WMo3Se3S3Te2 (Pm)

WMo3Se3S3Te2 was derived from WMo3Se6Te2 (Pm; itself made from MoSe2 by substitution) by replacing 50% of the Se by S in an ordered pattern.

Structure relaxed by PBE+D3(BJ) in the program VASP. Also run on that structure: G0W0@PBE (VASP).

Computing times, on virtual CPUs of a shared server
Method | k-points | One run
PBE+D3(BJ) (VASP) | 4×7×2 | not given
HSE06@PBE (GPAW) | 2×4×1 | 73 s on 2 CPUs
G0W0@PBE (VASP) | 2×3×1 | not given
One run is the wall time to compute the 12-atom cell from scratch, at fixed geometry with those k-points, plus any analysis of its bands, orbitals and charges, which differs between methods.

The G0W0@PBE gap is rough, as its k-mesh is coarse. Spin-orbit coupling is left out of the properties listed below, though the crystal holds Te and W. The formation energy's elemental references include the S8 molecule.

Band gap (eV): PBE+D3(BJ) gives 0.59, G0W0@PBE gives 0.94
Formation energy (eV/atom): PBE+D3(BJ) gives −0.645
Volume per atom (Å³): PBE+D3(BJ) gives 19.95
Harmonic-mean electron mass (m_e): PBE+D3(BJ) gives 0.491

In PBE+D3(BJ) the gap is indirect; the valence edge is mainly Te p, Mo d and W d; the conduction edge is mainly Mo d. Local-orbital optB88-vdW in the program CP2K disagrees on the harmonic-mean electron mass, giving 0.704 m_e. mBJ in the program VASP has no result, as it failed a test of convergence. The machine-learned potential SevenNet-l3i5+D3(BJ) has no result, as it relaxes the crystal to another structure.

Monoclinic, Pm (No. 6), with a = 5.650 Å, b = 3.283 Å, c = 12.911 Å, β = 90.6°
Se 1a (0.307, 0, 0.1172), 1a (0.683, 0, 0.6245), 1b (0.814, 1/2, 0.3820)
S 1a (0.316, 0, 0.3657), 1b (0.189, 1/2, 0.8684), 1b (0.811, 1/2, 0.1344)
Mo 1b (0.146, 1/2, 0.2501), 1a (0.350, 0, 0.7531), 1a (0.646, 0, 0.2496)
Te 1b (0.188, 1/2, 0.6009), 1a (0.690, 0, 0.9019)
W 1b (0.859, 1/2, 0.7522)